Crystal record: Nb2CoNi2Si4 (P3m1)

Nb2CoNi2Si4 was derived from Mo2CoNi2Si4 (P3m1; itself made from NiSi2 by substitution) by replacing Mo by Nb.

How was it computed?
The geometry is from r2SCAN (our DFT code, 500 eV cutoff) under symmetry constraints. Values from the hybrid HSE06 (our DFT code), PBEsol (our DFT code) and the machine-learned potential PET-OMat-S follow a separate relaxation.

Computing times, on virtual CPUs of a shared AMD EPYC server
Method | k-points | One run
r2SCAN (our DFT code) | 9×9×3 | 46 s on 1 CPU
r2SCAN (VASP) | 9×9×3 | not given
PBEsol (our DFT code) | 9×9×3 | 33 s on 1 CPU
SCAN (VASP) | 9×9×3 | not given
MGGAC (VASP) | 9×9×3 | not given
HSE06 (our DFT code) | 9×9×3 | 91 s on 4 CPUs
PET-OMat-S | n/a | under 1 s on 1 CPU
One run is the wall time to compute the 9-atom cell from scratch, at fixed geometry with those k-points, plus any analysis of its bands, orbitals and charges, which differs between methods.

A machine-learned potential finds that this structure, once disturbed, distorts and gains at least 47 meV per atom. The properties listed below are for a state with no moment on Co or Ni. HSE06 tends to make a metal's bands too wide and its moments too large, so a GGA is often nearer to measurement. The density of states is a broadened average over interpolated bands, and can be 20% or more from the value at the Fermi level itself.

Where are the atoms?
The crystal is trigonal (P3m1). Its primitive cell in extended XYZ format, in Å:
9
Lattice="3.7466 0 0 -1.8733 3.2447 0 0 0 10.7249" pbc="T T T"
Si 1.873 1.082 10.114
Si 1.873 1.082 4.18
Si 0 0 2.601
Si 0 2.163 1.121
Co 0 2.163 3.429
Ni 0 0 0.262
Ni 1.873 1.082 6.972
Nb 0 0 8.259
Nb 0 2.163 5.961

What does the calculation predict?
Property | r2SCAN | HSE06 | PBEsol | PET-OMat-S
Formation energy (eV/atom) | −0.200 | −0.156 | −0.269 | −0.211
Volume per atom (Å³) | 14.49 | 14.35 | 14.33 | 14.71
Bulk modulus (GPa) | n/a | n/a | 178 | 155
Density of states at E_F (states/eV per atom) | 0.53 | 0.29 | 0.75 | n/a
Shear modulus (GPa) | n/a | n/a | 57 | 51
Debye temperature from elasticity (K) | n/a | n/a | 421 | 400

It has no band gap in r2SCAN, and the states at the Fermi level are mainly Nb d and Ni d. It has none in HSE06 either.

What is known of its stability?
At 0 K, PET-OMat-S finds it unstable, with imaginary vibration in a supercell of 36 atoms (down to 119i cm⁻¹).